Relaxed structures: CdMnSe2

Biaxial strain was applied to CdMnSe2 in the (010) plane. Positive strain is tensile. Indices refer to the conventional cell of the ordered crystal (Cm). On the hexagonal axes of the simpler crystal in which Mn and Cd aren't told apart, (010) is of the type {11-20}. The atoms and the rest of the lattice relaxed, so that the only stress is the imposed one.

CdMnSe2 (Cm), -1.6% biaxial strain in the (010) plane, spin-polarized, relaxed in PBEsol (VASP):
{"group": "Cm", "cell": {"a": 7.059, "b": 4.292, "c": 6.732, "beta": 90.62}, "sites": [["Cd", "2a", 0.3294, 0, 0.4948], ["Mn", "2a", 0.0044, 0, 0.0087], ["Se", "2a", 0.3435, 0, 0.1056], ["Se", "2a", 0.4893, 0.5, 0.6409]]}

CdMnSe2 (Cm), -0.8% biaxial strain in the (010) plane, spin-polarized, relaxed in PBEsol (VASP):
{"group": "Cm", "cell": {"a": 7.116, "b": 4.252, "c": 6.786, "beta": 90.62}, "sites": [["Cd", "2a", 0.3304, 0, 0.4943], ["Mn", "2a", 0.0034, 0, 0.0072], ["Se", "2a", 0.3397, 0, 0.1071], ["Se", "2a", 0.4932, 0.5, 0.6414]]}

CdMnSe2 (Cm), +0.8% biaxial strain in the (010) plane, spin-polarized, relaxed in PBEsol (VASP):
{"group": "Cm", "cell": {"a": 7.231, "b": 4.175, "c": 6.896, "beta": 90.62}, "sites": [["Cd", "2a", 0.3312, 0, 0.4933], ["Mn", "2a", 0.0024, 0, 0.0042], ["Se", "2a", 0.3335, 0, 0.11], ["Se", "2a", 0.4996, 0.5, 0.6425]]}

CdMnSe2 (Cm), +1.6% biaxial strain in the (010) plane, spin-polarized, relaxed in PBEsol (VASP):
{"group": "Cm", "cell": {"a": 7.288, "b": 4.138, "c": 6.951, "beta": 90.62}, "sites": [["Cd", "2a", 0.1691, 0.5, 0.5072], ["Mn", "2a", 0.4974, 0.5, 0.9971], ["Se", "2a", 0.1687, 0.5, 0.8887], ["Se", "2a", 0.4981, 0.5, 0.357]]}

CdMnSe2 (Cm), +1.6% biaxial strain in the (010) plane, other dimensions held, spin-polarized, relaxed in PBEsol (VASP):
{"group": "Cm", "cell": {"a": 7.288, "b": 4.213, "c": 6.951, "beta": 90.62}, "sites": [["Cd", "2a", 0.3313, 0, 0.4941], ["Mn", "2a", 0.0023, 0, 0.0036], ["Se", "2a", 0.3336, 0, 0.1106], ["Se", "2a", 0.4994, 0.5, 0.6417]]}
